Relaxed structures: MoAl5

In MoAl5, one Al atom in 30 (site 2 of 3) was replaced by Si, Ga or Cd. All runs used one cell of 36 atoms, in which the atoms and the lattice relaxed.

Si substituting for Al (site 2 of 3) in MoAl5 (P6322), 1 in 30, relaxed in r2SCAN (VASP):
{"group": "P321", "cell": {"a": 8.419, "c": 8.813}, "sites": [["Al", "1b", 0, 0, 0.5], ["Al", "2d", "1/3", "2/3", 0.0006], ["Al", "2d", "1/3", "2/3", 0.5006], ["Al", "3e", 0, 0.6643, 0], ["Al", "3f", 0, 0.3328, 0.5], ["Al", "6g", 0.1078, 0.5521, 0.7506], ["Al", "6g", 0.1105, 0.8862, 0.7505], ["Al", "6g", 0.2206, 0.7793, 0.2503], ["Mo", "3e", 0, 0.3254, 0], ["Mo", "3f", 0, 0.6663, 0.5], ["Si", "1a", 0, 0, 0]]}

Si substituting for Al (site 2 of 3) in MoAl5 (P6322), 1 in 30, relaxed in PBEsol (VASP):
{"group": "P321", "cell": {"a": 8.436, "c": 8.815}, "sites": [["Al", "1a", 0, 0, 0], ["Al", "2d", "1/3", "2/3", 0.4995], ["Al", "2d", "1/3", "2/3", 0.9995], ["Al", "3e", 0, 0.6672, 0], ["Al", "3f", 0, 0.3357, 0.5], ["Al", "6g", 0.107, 0.5553, 0.7495], ["Al", "6g", 0.1108, 0.225, 0.7495], ["Al", "6g", 0.2201, 0.4406, 0.2497], ["Mo", "3e", 0, 0.3336, 0], ["Mo", "3f", 0, 0.6745, 0.5], ["Si", "1b", 0, 0, 0.5]]}

Ga substituting for Al (site 2 of 3) in MoAl5 (P6322), 1 in 30, relaxed in r2SCAN (VASP):
{"group": "P321", "cell": {"a": 8.439, "c": 8.82}, "sites": [["Al", "1b", 0, 0, 0.5], ["Al", "2d", "1/3", "2/3", 0.5], ["Al", "2d", "1/3", "2/3", 0.9997], ["Al", "3e", 0, 0.3341, 0], ["Al", "3f", 0, 0.6668, 0.5], ["Al", "6g", 0.1086, 0.5544, 0.2498], ["Al", "6g", 0.1121, 0.2246, 0.2501], ["Al", "6g", 0.2207, 0.779, 0.75], ["Ga", "1a", 0, 0, 0], ["Mo", "3e", 0, 0.6668, 0], ["Mo", "3f", 0, 0.3337, 0.5]]}

Ga substituting for Al (site 2 of 3) in MoAl5 (P6322), 1 in 30, relaxed in PBEsol (VASP):
{"group": "P321", "cell": {"a": 8.454, "c": 8.822}, "sites": [["Al", "1b", 0, 0, 0.5], ["Al", "2d", "1/3", "2/3", 0.0002], ["Al", "2d", "1/3", "2/3", 0.5], ["Al", "3e", 0, 0.666, 0], ["Al", "3f", 0, 0.3331, 0.5], ["Al", "6g", 0.1078, 0.5538, 0.7502], ["Al", "6g", 0.1123, 0.8872, 0.7501], ["Al", "6g", 0.2203, 0.4409, 0.25], ["Ga", "1a", 0, 0, 0], ["Mo", "3e", 0, 0.3331, 0], ["Mo", "3f", 0, 0.6663, 0.5]]}

Cd substituting for Al (site 2 of 3) in MoAl5 (P6322), 1 in 30, relaxed in r2SCAN (VASP):
{"group": "P321", "cell": {"a": 8.481, "c": 8.839}, "sites": [["Al", "1a", 0, 0, 0], ["Al", "2d", "1/3", "2/3", 0.0009], ["Al", "2d", "1/3", "2/3", 0.5006], ["Al", "3e", 0, 0.6655, 0], ["Al", "3f", 0, 0.3347, 0.5], ["Al", "6g", 0.1093, 0.5523, 0.7505], ["Al", "6g", 0.1116, 0.8846, 0.7519], ["Al", "6g", 0.221, 0.7787, 0.2508], ["Cd", "1b", 0, 0, 0.5], ["Mo", "3e", 0, 0.3334, 0], ["Mo", "3f", 0, 0.6558, 0.5]]}

Cd substituting for Al (site 2 of 3) in MoAl5 (P6322), 1 in 30, relaxed in PBEsol (VASP):
{"group": "P321", "cell": {"a": 8.496, "c": 8.836}, "sites": [["Al", "1a", 0, 0, 0], ["Al", "2d", "1/3", "2/3", 0.0008], ["Al", "2d", "1/3", "2/3", 0.5004], ["Al", "3e", 0, 0.6656, 0], ["Al", "3f", 0, 0.3341, 0.5], ["Al", "6g", 0.1085, 0.5518, 0.7504], ["Al", "6g", 0.1118, 0.8843, 0.7516], ["Al", "6g", 0.2205, 0.779, 0.2507], ["Cd", "1b", 0, 0, 0.5], ["Mo", "3e", 0, 0.3335, 0], ["Mo", "3f", 0, 0.656, 0.5]]}
